Triclinic CoCu4 from first principles

The starting structure is that of Cu (Fm-3m), with 1/5 of the Cu replaced by Co in one ordered arrangement.

Structure relaxed by PBEsol in a DFT program. Also run on that structure: r2SCAN. Relaxed separately: the machine-learned potential PET-OMat-S.

Computing times, on virtual CPUs of a shared Intel Xeon (Granite Rapids) server
Method | k-points | One run
PBEsol | 8×8×5 | 92 s on 16 CPUs
r2SCAN | 8×8×5 | 4.5 min on 8 CPUs
PET-OMat-S | n/a | under 1 s on 1 CPU
One run is the wall time to compute the 10-atom cell from scratch, at fixed geometry with those k-points, plus any analysis of its bands, orbitals and charges, which differs between methods.

To within 0.02 Å, the relaxed crystal has the higher symmetry I4/m. In a test of crystals so near a higher symmetry, about one in twenty had stopped over 1 meV per atom short of its minimum. The density of states is a broadened average over interpolated bands, and can be 20% or more from the value at the Fermi level itself. Bulk CoCu4 was computed with one antiparallel order, which can lower its symmetry. At its relaxed geometry under PBEsol, the parallel order ends about 35 meV per magnetic atom higher, and no other order was tried.

The crystal is triclinic (P-1). Its 10-atom cell in extended XYZ format, in Å:
10
Lattice="2.7958 -2.8005 -1.7786 -2.7931 -2.8016 1.7848 -5.5858 0.0067 -3.5584" pbc="T T T"
Co 0 0 0
Co -2.792 -2.798 -1.776
Cu -3.356 -1.122 -3.561
Cu -3.914 -5.033 -1.773
Cu -4.46 -3.36 -3.556
Cu -5.022 -1.669 -1.774
Cu -0.561 -3.927 -1.778
Cu -1.123 -2.235 0.003
Cu -1.669 -0.562 -1.779
Cu -2.227 -4.473 0.008

Method | Formation energy (eV/atom) | Volume per atom (Å³) | Bulk modulus (GPa) | Density of states within 0.4 eV of E_F (states/eV per atom)
PBEsol | 0.132 | 11.15 | n/a | 0.79
PET-OMat-S | 0.130 | 11.61 | 150 | n/a
r2SCAN | n/a | n/a | n/a | 0.42

It has no band gap in PBEsol, and the states at the Fermi level are mainly Co d.

At 0 K, PET-OMat-S finds no imaginary vibration in a supercell of 80 atoms. In PBEsol it is unstable against its elements.